Computed properties of Li2ZnNb2O7 (I4/mmm)

This crystal was built from Li2SrNb2O7 (I4/mmm) by replacing Sr by Zn.

Method
We optimised the atoms and lattice with plane-wave PBE, keeping the symmetry. For comparison we relaxed it with the machine-learned potential MACE-MPA-0 and r2SCAN+rVV10.

Computing times, on virtual CPUs of a shared Intel Xeon (Granite Rapids) server
Method | k-points | One run
PBE | 6×6×6 | 23 s on 1 CPU
r2SCAN+rVV10 | 6×6×6 | 54 s on 1 CPU
MACE-MPA-0 | n/a | 1.3 s on 1 CPU
One run is the wall time to compute the 12-atom cell from scratch, at fixed geometry with those k-points, plus any analysis of its bands, orbitals and charges, which differs between methods.

A machine-learned potential finds that this structure, once disturbed, distorts and gains at least 206 meV per atom.

Structure
The crystal is tetragonal (I4/mmm). Its primitive cell in extended XYZ format, in Å:
12
Lattice="0 -3.9375 0 -3.9375 0 0 1.9687 -1.9687 -9.1343" pbc="T T T"
Li -1.969 -3.937 -4.567
Li 0 -1.969 -4.567
O -1.969 -3.937 -7.334
O 0 -1.969 -7.334
O 0 -3.937 -5.211
O -1.969 -3.937 -1.8
O -1.969 -1.969 -3.923
O -1.969 -1.969 0
O 0 -1.969 -1.8
Zn 0 0 0
Nb -1.969 -1.969 -2.023
Nb 0 -3.937 -7.111

Li has 4 O at 2.07 Å; Nb has 6 O at 1.90 to 2.02 Å.

Stability
At 0 K, PBE finds it unstable, with imaginary vibration at the zone centre (down to 202i cm⁻¹).

Properties
Property | PBE | MACE-MPA-0 | r2SCAN+rVV10
Band gap (eV) | 1.22 | n/a | 1.80
Formation energy (eV/atom) | −2.137 | −2.224 | −2.367
Volume per atom (Å³) | 11.80 | 12.35 | 11.33
Harmonic-mean electron mass (m_e) | n/a | n/a | 0.766
Highest TO phonon at Γ (cm⁻¹) | 785 | 767 | n/a

In PBE the valence edge is mainly O p; the conduction edge is mainly Zn s.